Relaxed structures: Y2O3

Hydrostatic pressure was applied to Y2O3. The atoms and the lattice relaxed at each pressure.

Y2O3 (Ia-3), at 4 GPa, relaxed in PBEsol (VASP):
{"group": "Ia-3", "cell": {"a": 10.453}, "sites": [["O", "48e", 0.0983, 0.1412, 0.6295], ["Y", "8a", 0, 0, 0], ["Y", "24d", 0, 0.25, 0.2825]]}

Y2O3 (Ia-3), at 8 GPa, relaxed in PBEsol (VASP):
{"group": "Ia-3", "cell": {"a": 10.373}, "sites": [["O", "48e", 0.0981, 0.1416, 0.6293], ["Y", "8a", 0, 0, 0], ["Y", "24d", 0, 0.25, 0.2823]]}

Y2O3 (Ia-3), at 12 GPa, relaxed in PBEsol (VASP):
{"group": "Ia-3", "cell": {"a": 10.301}, "sites": [["O", "48e", 0.0979, 0.142, 0.6291], ["Y", "8a", 0, 0, 0], ["Y", "24d", 0, 0.25, 0.2822]]}
